Computed properties of Sb3Se2S (P-3m1)

This crystal was built from Bi3Se2S (P-3m1; itself made from BiSe by substitution) by replacing Bi by Sb.

How was it computed?
PBEsol: plane-wave DFT (GPAW), gave the structure
PET-MAD-S 1.6: machine-learned potential, relaxed for itself

Computing times, on virtual CPUs of a shared server
Method | k-points | One run
PBEsol (GPAW) | 9×9×4 | 2.1 min on 2 CPUs
SCAN (GPAW) | 9×9×4 | 5.7 min on 2 CPUs
PET-MAD-S 1.6 | n/a | under 1 s on 1 CPU
One run is the wall time to compute the 6-atom cell from scratch, at fixed geometry with those k-points, plus any analysis of its bands, orbitals and charges, which differs between methods.

A machine-learned potential finds that this structure, once disturbed, distorts and gains at least 111 meV per atom. The density of states is a broadened average over interpolated bands, and can be 20% or more from the value at the Fermi level itself. The formation energy's elemental references include the S8 molecule.

Where are the atoms?
data_Sb3Se2S
_symmetry_space_group_name_H-M 'P-3m1'
_symmetry_Int_Tables_number 164
_cell_length_a 4.375
_cell_length_b 4.375
_cell_length_c 8.657
_cell_angle_alpha 90
_cell_angle_beta 90
_cell_angle_gamma 120
loop_
_atom_site_label
_atom_site_fract_x
_atom_site_fract_y
_atom_site_fract_z
S1 0 0 0.5
Se1 0.6667 0.3333 0.1726
Sb1 0.3333 0.6667 0.3523
Sb2 0 0 0

What does the calculation predict?
Property | PBEsol | PET-MAD-S 1.6
Formation energy (eV/atom) | −0.076 | 0.062
Volume per atom (Å³) | 23.92 | 25.02
Density of states at E_F (states/eV per atom) | 0.45 | n/a

It has no band gap in PBEsol, and the states at the Fermi level are mainly Sb p. With 12×12×6 k-points in place of 9×9×4, PBEsol gives a density of states at E_F of 0.53 states/eV per atom.

What is known of its stability?
At 0 K, PET-MAD-S 1.6 finds it unstable against strain.